AgCoS2 (C2/m)

AgCoS2 was built from CuIrS2 (P21/m) by replacing Ir by Co, then replacing Cu by Ag.

Method
We optimised the atoms and lattice with plane-wave r2SCAN in our DFT code, keeping the symmetry. We then ran G0W0@HSE06 (VASP) on the result. For comparison we relaxed it with PBEsol (our DFT code).

Computing times, on virtual CPUs of a shared AMD EPYC server
Method | k-points | One run
r2SCAN (our DFT code) | 5×8×4 | 57 s on 1 CPU
r2SCAN (GPAW) | 5×8×4 | not given
PBEsol (our DFT code) | 5×8×4 | 33 s on 1 CPU
SCAN (VASP) | 5×8×4 | not given
SCAN+rVV10 (VASP) | 5×8×4 | not given
HSE06 (our DFT code) | 5×8×4 | 1.8 min on 4 CPUs
G0W0@HSE06 (VASP) | 2×3×2 | not given
evGW@r2SCAN (VASP) | 2×3×2 | not given
RPA@r2SCAN (VASP) | n/a | not given
One run is the wall time to compute the 8-atom cell from scratch, at fixed geometry with those k-points, plus any analysis of its bands, orbitals and charges, which differs between methods. The RPA's time for a cell covers about twenty starts of its program, on the primitive cell and several k-meshes, which count as one run.

To within 0.02 Å, the relaxed crystal has the higher symmetry R-3m. In a test of crystals so near a higher symmetry, about one in twenty had stopped over 1 meV per atom short of its minimum. The G0W0@HSE06 k-mesh misses a band edge, which was reached by a step of 0.30 eV along the r2SCAN bands. The properties listed below are for a state with no moment on Co. The formation energy's elemental references include the S8 molecule.

Structure
The crystal is monoclinic (C2/m). Its 8-atom cell in extended XYZ format, in Å:
8
Lattice="5.8004 0 -0.0041 0 3.3488 0 -1.9295 0 7.0682" pbc="T T T"
S -0.481 2.512 4.682
S 4.351 0.837 2.382
S 1.451 2.512 2.384
S 2.42 0.837 4.68
Ag 1.45 2.512 -0.001
Ag 4.35 0.837 -0.003
Co 3.386 2.512 3.531
Co 0.485 0.837 3.533

Properties
Property | Method and value
Band gap (eV) | r2SCAN gives 0.63, G0W0@HSE06 gives 1.68, PBEsol gives 0.19
Formation energy (eV/atom) | r2SCAN gives −0.432, PBEsol gives −0.387
Volume per atom (Å³) | r2SCAN gives 17.16, PBEsol gives 16.54
Bulk modulus (GPa) | PBEsol gives 109
Harmonic-mean hole mass (m_e) | r2SCAN gives 1.33

In r2SCAN the valence edge is mainly S p. evGW@r2SCAN tends to overestimate gaps. The self-consistent evGW@r2SCAN in the program VASP gives a band gap of 1.36 eV.

Stability
At 0 K, r2SCAN finds no imaginary vibration at the zone centre. The RPA's numerical error is about 5 meV per atom in a crystal with a clear gap and 15 in one without, or at times three times that, so it doesn't resolve smaller differences. Its formation energies count from magnetic elements whose own energies can be 0.1 to 0.2 eV per atom off. In RPA@r2SCAN (VASP), at the r2SCAN geometry, this crystal's formation energy from the elements is −0.417 eV/atom.